Relaxed structures: ScN

The crystal structure of ScN was changed from P63/mmc to wurtzite, rocksalt or WC type. The composition was held, and the atoms and the lattice relaxed within each structure's symmetry.

ScN (P-6m2), unstable to distortion according to a learned potential, relaxed in PBE (VASP):
{"group": "P-6m2", "cell": {"a": 3.11, "c": 2.831}, "sites": [["N", "1d", "1/3", "2/3", 0.5], ["Sc", "1a", 0, 0, 0]]}
